Relaxed structures: Ti4NbCN4

One point defect at a time was put into Ti4NbCN4: N vacancy (next to 6 Ti); Ti vacancy (next to 6 N); Ti-on-Nb antisite. The perfect cell has 50 atoms. Its lattice was held, and the atoms relaxed.

A neutral N vacancy (next to 6 Ti) in Ti4NbCN4 (I4/mmm), 50-atom cell, relaxed in r2SCAN:
{"group": "I4", "cell": {"a": 6.797, "c": 21.408}, "sites": [["C", "2a", 0, 0, 0.0996], ["C", "8c", 0.1004, 0.3, 0.6002], ["N", "2a", 0, 0, 0.3003], ["N", "2a", 0, 0, 0.4971], ["N", "2a", 0, 0, 0.7034], ["N", "8c", 0.1004, 0.2986, 0.9964], ["N", "8c", 0.1007, 0.2992, 0.801], ["N", "8c", 0.101, 0.3005, 0.2028], ["N", "8c", 0.1022, 0.3008, 0.3995], ["Nb", "2a", 0, 0, 0.6013], ["Nb", "8c", 0.0997, 0.3004, 0.0992], ["Ti", "2a", 0, 0, 0.0019], ["Ti", "2a", 0, 0, 0.2013], ["Ti", "2a", 0, 0, 0.3984], ["Ti", "2a", 0, 0, 0.7975], ["Ti", "8c", 0.1006, 0.3011, 0.4984], ["Ti", "8c", 0.1016, 0.3023, 0.7022], ["Ti", "8c", 0.1022, 0.3027, 0.3011], ["Ti", "8c", 0.1085, 0.3137, 0.8991]]}

A neutral N vacancy (next to 6 Ti) in Ti4NbCN4 (I4/mmm), 50-atom cell, relaxed in PBEsol:
{"group": "I4", "cell": {"a": 6.752, "c": 21.255}, "sites": [["C", "2a", 0, 0, 0.0996], ["C", "8c", 0.1003, 0.3, 0.6002], ["N", "2a", 0, 0, 0.3003], ["N", "2a", 0, 0, 0.4974], ["N", "2a", 0, 0, 0.7031], ["N", "8c", 0.1005, 0.2985, 0.9966], ["N", "8c", 0.1007, 0.299, 0.801], ["N", "8c", 0.1008, 0.3004, 0.2026], ["N", "8c", 0.1025, 0.3008, 0.3995], ["Nb", "2a", 0, 0, 0.6012], ["Nb", "8c", 0.0997, 0.3003, 0.0994], ["Ti", "2a", 0, 0, 0.0019], ["Ti", "2a", 0, 0, 0.2014], ["Ti", "2a", 0, 0, 0.3986], ["Ti", "2a", 0, 0, 0.7972], ["Ti", "8c", 0.101, 0.3014, 0.4982], ["Ti", "8c", 0.1014, 0.3022, 0.7023], ["Ti", "8c", 0.1022, 0.3025, 0.301], ["Ti", "8c", 0.1085, 0.3144, 0.8992]]}

A neutral Ti vacancy (next to 6 N) in Ti4NbCN4 (I4/mmm), 50-atom cell, relaxed in r2SCAN:
{"group": "I4", "cell": {"a": 6.797, "c": 21.408}, "sites": [["C", "2a", 0, 0, 0.2983], ["C", "8c", 0.1002, 0.3003, 0.7999], ["N", "2a", 0, 0, 0.099], ["N", "2a", 0, 0, 0.4981], ["N", "2a", 0, 0, 0.6991], ["N", "2a", 0, 0, 0.905], ["N", "8c", 0.1002, 0.3004, 0.4033], ["N", "8c", 0.1004, 0.299, 0.0015], ["N", "8c", 0.1009, 0.2989, 0.1965], ["N", "8c", 0.1022, 0.3134, 0.5991], ["Nb", "2a", 0, 0, 0.804], ["Nb", "8c", 0.0999, 0.3001, 0.2986], ["Ti", "2a", 0, 0, 0.0016], ["Ti", "2a", 0, 0, 0.1979], ["Ti", "2a", 0, 0, 0.3986], ["Ti", "8c", 0.0932, 0.2899, 0.6955], ["Ti", "8c", 0.0933, 0.2906, 0.5036], ["Ti", "8c", 0.1009, 0.3007, 0.9027], ["Ti", "8c", 0.1185, 0.3053, 0.0993]]}

A neutral Ti vacancy (next to 6 N) in Ti4NbCN4 (I4/mmm), 50-atom cell, relaxed in PBEsol:
{"group": "I4", "cell": {"a": 6.752, "c": 21.255}, "sites": [["C", "2a", 0, 0, 0.2985], ["C", "8c", 0.1002, 0.3002, 0.7998], ["N", "2a", 0, 0, 0.0991], ["N", "2a", 0, 0, 0.4985], ["N", "2a", 0, 0, 0.6988], ["N", "2a", 0, 0, 0.9047], ["N", "8c", 0.1001, 0.3002, 0.4031], ["N", "8c", 0.1002, 0.2992, 0.0014], ["N", "8c", 0.1007, 0.2991, 0.1967], ["N", "8c", 0.1018, 0.312, 0.5992], ["Nb", "2a", 0, 0, 0.8034], ["Nb", "8c", 0.1, 0.3001, 0.2988], ["Ti", "2a", 0, 0, 0.0016], ["Ti", "2a", 0, 0, 0.1978], ["Ti", "2a", 0, 0, 0.3991], ["Ti", "8c", 0.0941, 0.2911, 0.6957], ["Ti", "8c", 0.0942, 0.2917, 0.5032], ["Ti", "8c", 0.1007, 0.3006, 0.9027], ["Ti", "8c", 0.1169, 0.3047, 0.0993]]}

A neutral Ti-on-Nb antisite in Ti4NbCN4 (I4/mmm), 50-atom cell, relaxed in r2SCAN:
{"group": "I4/m", "cell": {"a": 6.797, "c": 21.408}, "sites": [["C", "2b", 0, 0, 0.5], ["C", "8h", 0.0984, 0.2956, 0], ["N", "4e", 0, 0, 0.1015], ["N", "4e", 0, 0, 0.2995], ["N", "16i", 0.0995, 0.3, 0.3971], ["N", "16i", 0.0998, 0.2995, 0.2007], ["Nb", "8h", 0.1022, 0.3009, 0.5], ["Ti", "2a", 0, 0, 0], ["Ti", "4e", 0, 0, 0.201], ["Ti", "4e", 0, 0, 0.3985], ["Ti", "16i", 0.0985, 0.2991, 0.2991], ["Ti", "16i", 0.0991, 0.2981, 0.1013]]}

A neutral Ti-on-Nb antisite in Ti4NbCN4 (I4/mmm), 50-atom cell, relaxed in PBEsol:
{"group": "I4/m", "cell": {"a": 6.752, "c": 21.255}, "sites": [["C", "2b", 0, 0, 0.5], ["C", "8h", 0.0985, 0.2953, 0], ["N", "4e", 0, 0, 0.1013], ["N", "4e", 0, 0, 0.2994], ["N", "16i", 0.0995, 0.3001, 0.3973], ["N", "16i", 0.0998, 0.2996, 0.2007], ["Nb", "8h", 0.1015, 0.3009, 0.5], ["Ti", "2a", 0, 0, 0], ["Ti", "4e", 0, 0, 0.2009], ["Ti", "4e", 0, 0, 0.3983], ["Ti", "16i", 0.0991, 0.2995, 0.2992], ["Ti", "16i", 0.0992, 0.2982, 0.1015]]}
